Relaxed structures: SnGe

In SnGe, one Sn atom in 16 was replaced by B, Ga or Sb. All runs used one cell of 32 atoms, in which the atoms and the lattice relaxed.

B substituting for Sn in SnGe (F-43m), 1 in 16, relaxed in PBEsol (GPAW):
{"group": "I-43m", "cell": {"a": 12.03}, "sites": [["B", "2a", 0, 0, 0], ["Ge", "8c", 0.1031, 0.1031, 0.1031], ["Ge", "24g", 0.1246, 0.3716, 0.3716], ["Sn", "6b", 0, 0, 0.5], ["Sn", "24g", 0.0014, 0.2427, 0.2427]]}

Ga substituting for Sn in SnGe (F-43m), 1 in 16, relaxed in PBEsol (GPAW):
{"group": "I-43m", "cell": {"a": 12.163}, "sites": [["Ga", "2a", 0, 0, 0], ["Ge", "8c", 0.1179, 0.1179, 0.1179], ["Ge", "24g", 0.1256, 0.1256, 0.6256], ["Sn", "6b", 0, 0, 0.5], ["Sn", "24g", 0.0019, 0.2479, 0.2479]]}

Sb substituting for Sn in SnGe (F-43m), 1 in 16, relaxed in PBEsol (GPAW):
{"group": "I-43m", "cell": {"a": 12.258}, "sites": [["Ge", "8c", 0.1268, 0.1268, 0.1268], ["Ge", "24g", 0.1243, 0.3747, 0.3747], ["Sb", "2a", 0, 0, 0], ["Sn", "6b", 0, 0, 0.5], ["Sn", "24g", 0.002, 0.2503, 0.7497]]}
